Relaxed structures: Sb4SeTe5

Films of Sb4SeTe5 with (010) faces were cut to different thicknesses. Each has the bulk's composition, and bare surfaces. Indices refer to the conventional cell of the ordered crystal (Cm). On the hexagonal axes of the simpler crystal in which Se and Te aren't told apart, (010) is of the type {11-20}. The in-plane lattice was held at the bulk's, and all atoms relaxed.

The (010) surface of Sb4SeTe5 (Cm), 6.3 Å film, relaxed in PBE (VASP):
30
Lattice="7.4251 -0.0103 0 -2.5027 21.0272 0 0 0 17.2303" pbc="T T F"
Te -1.81 16.399 5.48
Te 1.681 15.104 5.563
Sb 4.381 13.872 6.011
Sb 2.934 17.583 6.157
Te 0.475 19.792 6.448
Te 5.336 2.471 6.517
Te -0.502 11.732 6.454
Sb 0.22 0.986 6.632
Se 4.526 8.168 6.668
Sb 2.36 9.471 6.656
Sb 4.091 0.75 8.615
Te 1.712 2.578 8.615
Te 0.8 7.911 8.615
Sb 5.794 9.751 8.615
Te 3.138 11.5 8.615
Sb 0.328 13.36 8.615
Te 5.089 14.934 8.615
Se 2.219 16.67 8.615
Sb -0.312 18.164 8.615
Te 4.303 20.024 8.615
Sb 0.22 0.986 10.599
Se 4.526 8.168 10.562
Sb 2.36 9.471 10.575
Te 5.336 2.471 10.713
Te -0.502 11.732 10.776
Te 0.475 19.792 10.782
Sb 2.934 17.583 11.073
Sb 4.381 13.872 11.219
Te 1.681 15.104 11.668
Te -1.81 16.399 11.75
